Relaxed structures: In2GaAlO4

The Al and Ga atoms of In2GaAlO4 were arranged in different patterns on the sites that they share. All patterns used one cell of 24 atoms with 6 of these sites, and the atoms and the lattice relaxed.

In2GaAlO4 (P-31m), relaxed in PBEsol (VASP):
{"group": "P-31m", "cell": {"a": 5.108, "c": 12.984}, "sites": [["Al", "1b", 0, 0, 0.5], ["Al", "2c", "1/3", "2/3", 0], ["Ga", "1a", 0, 0, 0], ["Ga", "2d", "1/3", "2/3", 0.5], ["In", "6k", 0, 0.3333, 0.7509], ["O", "6k", 0, 0.3227, 0.5772], ["O", "6k", 0, 0.3438, 0.9249]]}

In2GaAlO4 (P312), relaxed in PBEsol (VASP):
{"group": "P312", "cell": {"a": 5.108, "c": 12.984}, "sites": [["Al", "1a", 0, 0, 0], ["Al", "1b", 0, 0, 0.5], ["Al", "1c", "1/3", "2/3", 0], ["Ga", "1d", "1/3", "2/3", 0.5], ["Ga", "1e", "2/3", "1/3", 0], ["Ga", "1f", "2/3", "1/3", 0.5], ["In", "6l", 0.0002, 0.3331, 0.7509], ["O", "6l", 0.0105, 0.3333, 0.9249], ["O", "6l", 0.3228, 0, 0.5772]]}
